Relaxed structures: LaAlO3

In LaAlO3, one Al atom in 8 was replaced by Zn, Ge or Sn. All runs used one cell of 40 atoms, in which the atoms and the lattice relaxed.

Zn substituting for Al in LaAlO3 (Imma), 1 in 8, spin-polarized, relaxed in PBEsol:
{"group": "C2/m", "cell": {"a": 10.809, "b": 10.72, "c": 9.303, "beta": 125.5}, "sites": [["Al", "2b", 0, 0.5, 0], ["Al", "4e", 0.25, 0.25, 0], ["Al", "4h", 0, 0.2497, 0.5], ["Al", "4i", 0.2473, 0.5, 0.4949], ["La", "4i", 0.1257, 0.5, 0.7495], ["La", "4i", 0.1268, 0, 0.7512], ["La", "8j", 0.1261, 0.2481, 0.2497], ["O", "4i", 0.0996, 0.5, 0.249], ["O", "4i", 0.1012, 0, 0.2625], ["O", "8j", 0.0981, 0.2474, 0.7488], ["O", "8j", 0.1367, 0.3749, 0.5244], ["O", "8j", 0.1368, 0.3753, 0.0247], ["O", "8j", 0.1402, 0.1256, 0.5305], ["O", "8j", 0.1471, 0.1296, 0.0338], ["Zn", "2a", 0, 0, 0]]}

Ge substituting for Al in LaAlO3 (Imma), 1 in 8, relaxed in PBEsol:
{"group": "C2/m", "cell": {"a": 10.77, "b": 10.75, "c": 9.23, "beta": 125.69}, "sites": [["Al", "2a", 0, 0, 0], ["Al", "4e", 0.25, 0.25, 0], ["Al", "4h", 0, 0.2498, 0.5], ["Al", "4i", 0.25, 0, 0.4999], ["Ge", "2b", 0, 0.5, 0], ["La", "4i", 0.12, 0, 0.7477], ["La", "4i", 0.1262, 0.5, 0.7465], ["La", "8j", 0.1269, 0.2472, 0.2529], ["O", "4i", 0.1398, 0, 0.2501], ["O", "4i", 0.1429, 0.5, 0.2482], ["O", "8j", 0.1143, 0.376, 0.981], ["O", "8j", 0.1172, 0.3753, 0.4839], ["O", "8j", 0.1177, 0.1254, 0.9847], ["O", "8j", 0.1179, 0.1248, 0.4852], ["O", "8j", 0.1414, 0.2496, 0.7508]]}

Sn substituting for Al in LaAlO3 (Imma), 1 in 8, relaxed in PBEsol:
{"group": "C2/m", "cell": {"a": 10.884, "b": 10.838, "c": 9.308, "beta": 125.75}, "sites": [["Al", "2b", 0, 0.5, 0], ["Al", "4e", 0.25, 0.25, 0], ["Al", "4h", 0, 0.249, 0.5], ["Al", "4i", 0.25, 0, 0.5017], ["La", "4i", 0.1151, 0.5, 0.7421], ["La", "4i", 0.1323, 0, 0.7477], ["La", "8j", 0.1275, 0.2555, 0.2555], ["O", "4i", 0.0998, 0, 0.2611], ["O", "4i", 0.1065, 0.5, 0.2502], ["O", "8j", 0.1006, 0.2471, 0.7491], ["O", "8j", 0.1345, 0.3754, 0.0201], ["O", "8j", 0.135, 0.3753, 0.5197], ["O", "8j", 0.1382, 0.1253, 0.5259], ["O", "8j", 0.1468, 0.1297, 0.0333], ["Sn", "2a", 0, 0, 0]]}
